Relaxed structures: In2Ga4AlSb7

One point defect at a time was put into In2Ga4AlSb7: Sb-on-In antisite; Sb vacancy (next to 1 Al and 3 Ga); In-on-Sb antisite (next to 1 Al and 3 Ga). The perfect cell has 28 atoms. Its lattice was held, and the atoms relaxed.

A neutral Sb-on-In antisite in In2Ga4AlSb7 (Imm2), 28-atom cell, relaxed in r2SCAN:
28
Lattice="-4.4265 0 6.2532 4.4265 0 6.2532 2.2133 15.5081 3.1266" pbc="T T T"
Ga 2.2 11.288 3.128
In 2.21 6.521 3.154
Sb 0.006 2.168 4.625
Sb 0.004 11.262 4.637
Sb 0.006 6.506 4.857
Al 0.003 0.022 6.238
Sb 4.411 8.939 6.232
Ga 0.002 13.372 6.245
Ga 0.002 4.262 6.262
In -0.005 8.949 6.262
Sb 2.222 4.225 7.74
Sb -2.218 4.265 7.735
Sb 2.224 13.391 7.742
Sb -2.215 0.072 7.76
Sb -2.18 8.999 8.043
Sb 2.158 9.001 8.064
Ga 2.215 2.131 9.368
Ga -2.212 2.186 9.361
In 2.225 6.5 9.409
Ga 2.228 11.309 9.385
Al -2.213 15.464 9.364
Sb -0.001 11.455 10.817
Sb -0.003 2.066 10.865
Sb 4.43 15.501 10.901
Sb 0.003 6.307 11.076
Ga 0.002 4.119 12.505
Ga 0 13.483 12.481
Sb 2.204 13.351 13.988

A neutral Sb-on-In antisite in In2Ga4AlSb7 (Imm2), 28-atom cell, relaxed in PBEsol:
28
Lattice="-4.411 0 6.2198 4.411 0 6.2198 2.2055 15.4618 3.1099" pbc="T T T"
In 2.199 6.506 3.129
Ga 2.189 11.25 3.107
Sb 0.005 2.16 4.601
Sb 0.004 11.229 4.611
Sb 0.007 6.483 4.828
Al 0.003 0.018 6.208
Ga 4.412 4.122 6.227
Ga 0.001 4.246 6.228
In -0.003 8.92 6.211
Sb 4.396 8.914 6.198
Ga 0.001 13.334 6.213
Sb -2.206 0.06 7.724
Sb 2.209 4.217 7.702
Sb -2.207 4.25 7.697
Sb 2.211 13.347 7.702
Sb -2.162 8.97 7.993
Sb 2.141 8.972 8.013
Ga 2.207 2.128 9.323
Ga -2.205 2.174 9.316
Ga 2.225 11.269 9.332
Al -2.206 15.423 9.32
In 2.222 6.489 9.352
Sb -0.003 2.074 10.81
Sb -0.001 11.399 10.758
Sb 4.413 15.458 10.846
Sb 0.003 6.314 11.014
Ga -0.001 13.428 12.425
Sb 2.2 13.313 13.916

A neutral Sb vacancy (next to 1 Al and 3 Ga) in In2Ga4AlSb7 (Imm2), 28-atom cell, relaxed in r2SCAN:
27
Lattice="-4.4265 0 6.2532 4.4265 0 6.2532 2.2133 15.5081 3.1266" pbc="T T T"
Ga 2.068 11.925 3.226
Sb 0.036 2.138 4.623
Sb 0.009 6.59 4.883
Sb -0.127 11.5 4.884
Ga 4.069 13.317 6.014
Ga 0.04 4.282 6.232
In 4.451 8.857 6.319
In -0.08 9.055 6.327
Ga -0.367 13.665 6.594
Sb 2.265 4.228 7.74
Sb -2.182 4.294 7.76
Sb 2.134 13.363 7.795
Sb 2.197 9.025 7.995
Sb -2.27 9.355 8.113
Al -1.932 14.719 8.972
Ga 2.288 2.041 9.26
Ga -2.179 2.109 9.338
In 2.242 6.56 9.38
In -2.218 6.733 9.362
Al 2.4 15.496 9.395
Ga 2.253 11.271 9.451
Sb 0.07 1.793 10.847
Sb -0.045 11.158 10.84
Sb 4.677 15.389 10.807
Sb 0.065 15.466 10.792
Sb 0.009 6.401 11.087
Ga 0.044 4.05 12.447

A neutral Sb vacancy (next to 1 Al and 3 Ga) in In2Ga4AlSb7 (Imm2), 28-atom cell, relaxed in PBEsol:
27
Lattice="-4.411 0 6.2198 4.411 0 6.2198 2.2055 15.4618 3.1099" pbc="T T T"
Ga 2.045 11.916 3.211
Sb 0.034 2.129 4.599
Sb 0.011 6.579 4.862
Sb -0.136 11.496 4.88
Ga 4.044 13.267 5.963
Ga 0.043 4.269 6.201
In 4.45 8.821 6.29
In -0.081 9.041 6.294
Ga -0.409 13.65 6.591
Sb 2.261 4.211 7.704
Sb -2.172 4.291 7.724
Sb 2.101 13.322 7.738
Sb 2.195 8.999 7.948
Sb -2.256 9.353 8.088
Al -1.911 14.65 8.898
Ga 2.279 2.017 9.208
Ga -2.171 2.103 9.289
In 2.238 6.543 9.328
In -2.209 6.729 9.31
Al 2.41 15.441 9.348
Ga 2.249 11.242 9.4
Sb 4.695 15.321 10.744
Sb 0.066 15.426 10.719
Sb 0.071 1.765 10.797
Sb -0.055 11.099 10.761
Sb 0.011 6.375 11.031
Ga 0.048 4.023 12.379

A neutral In-on-Sb antisite (next to 1 Al and 3 Ga) in In2Ga4AlSb7 (Imm2), 28-atom cell, spin-polarized, relaxed in r2SCAN:
28
Lattice="-4.4265 0 6.2532 4.4265 0 6.2532 2.2133 15.5081 3.1266" pbc="T T T"
In 2.212 6.505 3.13
Sb 0 2.14 4.635
Sb 0.022 11.249 4.621
Sb -0.004 6.501 4.842
Ga 0 4.257 6.246
Ga 4.424 4.314 6.253
In -0.011 8.947 6.252
Ga 0 13.347 6.257
Ga 4.43 13.34 6.259
Sb -2.216 4.224 7.747
Sb 2.212 4.266 7.755
Sb 2.215 13.343 7.769
Sb -2.212 8.937 7.991
Sb 2.214 9.018 7.959
Ga -2.219 11.232 9.274
Ga -2.209 2.125 9.373
Ga 2.211 2.147 9.366
In 2.212 6.581 9.37
Ga 2.213 11.243 9.412
Al 2.215 15.495 9.387
Sb 0.001 2.211 10.897
Sb -0.027 11.258 10.866
Sb -0.006 15.487 10.924
Sb 4.437 15.498 10.924
Sb 0.001 6.541 11.092
Al 0.003 0.052 12.469
In 0.013 8.972 12.51
In 2.216 13.39 14.045

A neutral In-on-Sb antisite (next to 1 Al and 3 Ga) in In2Ga4AlSb7 (Imm2), 28-atom cell, spin-polarized, relaxed in PBEsol:
28
Lattice="-4.411 0 6.2198 4.411 0 6.2198 2.2055 15.4618 3.1099" pbc="T T T"
In 2.204 6.483 3.11
Sb 0 2.133 4.609
Sb 0.025 11.214 4.595
Sb -0.004 6.484 4.816
Ga 0.001 4.244 6.213
Ga 4.407 4.306 6.221
In -0.013 8.919 6.217
Ga -0.007 13.304 6.227
Sb -2.208 4.209 7.705
Sb 2.204 4.254 7.715
Sb 2.208 13.3 7.723
Sb 2.206 8.993 7.914
Sb -2.204 8.91 7.952
Ga -2.213 11.206 9.221
Ga -2.201 2.116 9.326
Ga 2.202 2.139 9.318
In 2.205 6.564 9.317
Al 2.207 15.446 9.339
Ga 2.204 11.211 9.366
Sb 0.001 2.209 10.839
Sb -0.032 11.224 10.806
Sb -0.009 15.437 10.867
Sb 4.424 15.449 10.867
Sb 0.002 6.527 11.032
Al 0.003 0.05 12.401
In 0.015 8.947 12.442
Ga 0.011 13.298 12.45
In 2.209 13.353 13.965
